Relaxed structures: GaAlBSb3

The B and Ga atoms of GaAlBSb3 were arranged in different patterns on the sites that they share. All patterns used one cell of 12 atoms with 4 of these sites, and the atoms and the lattice relaxed.

GaAlBSb3 (Cc), P1 order with 71% unlike pairs, relaxed in PBEsol:
{"group": "Cc", "cell": {"a": 7.122, "b": 12.433, "c": 7.06, "beta": 108.96}, "sites": [["Al", "4a", 0.2494, 0.2467, 0.5001], ["B", "4a", 0.2515, 0.0723, 0.0032], ["Ga", "4a", 0.2512, 0.4101, 0.0004], ["Sb", "4a", 0.091, 0.4201, 0.608], ["Sb", "4a", 0.1366, 0.2246, 0.1092], ["Sb", "4a", 0.1453, 0.0687, 0.654]]}

GaAlBSb3 (Cc), P1 order with 71% unlike pairs, relaxed in r2SCAN:
{"group": "Cc", "cell": {"a": 7.158, "b": 12.483, "c": 7.103, "beta": 108.97}, "sites": [["Al", "4a", 0.2498, 0.2465, 0.4997], ["B", "4a", 0.2517, 0.0733, 0.0035], ["Ga", "4a", 0.2506, 0.4113, 0.0003], ["Sb", "4a", 0.0921, 0.4192, 0.609], ["Sb", "4a", 0.1362, 0.2263, 0.11], ["Sb", "4a", 0.1446, 0.069, 0.6526]]}

GaAlBSb3 (Cm), P1 order with 57% unlike pairs, relaxed in HSE06:
{"group": "Cm", "cell": {"a": 7.141, "b": 12.377, "c": 7.201, "beta": 109.38}, "sites": [["Al", "2a", 0.0009, 0, 0.0005], ["Al", "2a", 0.0014, 0.5, 0.5018], ["B", "4b", 0.0026, 0.334, 0.001], ["Ga", "4b", 0.4983, 0.3263, 0.502], ["Sb", "2a", 0.0994, 0.5, 0.8928], ["Sb", "2a", 0.1217, 0, 0.3834], ["Sb", "4b", 0.1138, 0.3346, 0.3401], ["Sb", "4b", 0.1487, 0.1857, 0.8927]]}

GaAlBSb3 (Cm), P1 order with 57% unlike pairs, relaxed in PBEsol:
{"group": "Cm", "cell": {"a": 7.12, "b": 12.339, "c": 7.184, "beta": 109.42}, "sites": [["Al", "2a", 0.0008, 0, 0.9995], ["Al", "2a", 0.002, 0.5, 0.5026], ["B", "4b", 0.0027, 0.334, 0.0007], ["Ga", "4b", 0.498, 0.3262, 0.5025], ["Sb", "2a", 0.0987, 0.5, 0.8935], ["Sb", "2a", 0.1211, 0, 0.3837], ["Sb", "4b", 0.1136, 0.3344, 0.3397], ["Sb", "4b", 0.1494, 0.1863, 0.8925]]}

GaAlBSb3 (Cm), P1 order with 57% unlike pairs, relaxed in r2SCAN:
{"group": "Cm", "cell": {"a": 7.161, "b": 12.41, "c": 7.211, "beta": 109.41}, "sites": [["Al", "2a", 0.4991, 0, 0.4985], ["Al", "2a", 0.4993, 0.5, 0.9997], ["B", "4b", 0.4972, 0.1661, 0.9988], ["Ga", "4b", 0.0017, 0.1735, 0.4984], ["Sb", "2a", 0.3786, 0.5, 0.6165], ["Sb", "2a", 0.3999, 0, 0.1076], ["Sb", "4b", 0.3521, 0.3148, 0.1082], ["Sb", "4b", 0.3856, 0.1656, 0.6585]]}
